Relaxed structures: LiTiPb2O6

In LiTiPb2O6, every Pb atom was replaced by Zr, Sn or Hf. Each began in the structure of LiTiPb2O6, and the atoms and the lattice relaxed within its symmetry.

LiTiZr2O6 (I4/m), unstable to distortion according to a learned potential, relaxed in PBEsol (ABINIT):
{"group": "I4/m", "cell": {"a": 5.212, "c": 7.318}, "sites": [["Li", "2a", 0, 0, 0], ["O", "4e", 0, 0, 0.2454], ["O", "8h", 0.1553, 0.6644, 0.5], ["Ti", "2b", 0, 0, 0.5], ["Zr", "4d", 0, 0.5, 0.25]]}

LiTiSn2O6 (I4/m), unstable to distortion according to a learned potential, relaxed in PBEsol (ABINIT):
{"group": "I4/m", "cell": {"a": 5.582, "c": 7.152}, "sites": [["Li", "2a", 0, 0, 0], ["O", "4e", 0, 0, 0.2458], ["O", "8h", 0.1444, 0.6705, 0.5], ["Sn", "4d", 0, 0.5, 0.25], ["Ti", "2b", 0, 0, 0.5]]}

LiTiHf2O6 (I4/m), unstable to distortion according to a learned potential, relaxed in PBEsol (ABINIT):
{"group": "I4/m", "cell": {"a": 5.209, "c": 7.256}, "sites": [["Hf", "4d", 0, 0.5, 0.25], ["Li", "2a", 0, 0, 0], ["O", "4e", 0, 0, 0.2441], ["O", "8h", 0.1535, 0.6626, 0.5], ["Ti", "2b", 0, 0, 0.5]]}

LiTiZr2O6 (I4/m), held on the lattice of LiTiPb2O6, spin-polarized, relaxed in r2SCAN (VASP):
{"group": "I4/m", "cell": {"a": 5.641, "c": 7.442}, "sites": [["Li", "2a", 0, 0, 0], ["O", "4e", 0, 0, 0.2464], ["O", "8h", 0.1301, 0.67, 0.5], ["Ti", "2b", 0, 0, 0.5], ["Zr", "4d", 0, 0.5, 0.25]]}

LiTiZr2O6 (I4/m), held on the lattice of LiTiPb2O6, spin-polarized, relaxed in PBEsol (ABINIT) (doubtful):
{"group": "I4/m", "cell": {"a": 5.616, "c": 7.433}, "sites": [["Li", "2a", 0, 0, 0], ["O", "4e", 0, 0, 0.2465], ["O", "8h", 0.1291, 0.6689, 0.5], ["Ti", "2b", 0, 0, 0.5], ["Zr", "4d", 0, 0.5, 0.25]]}
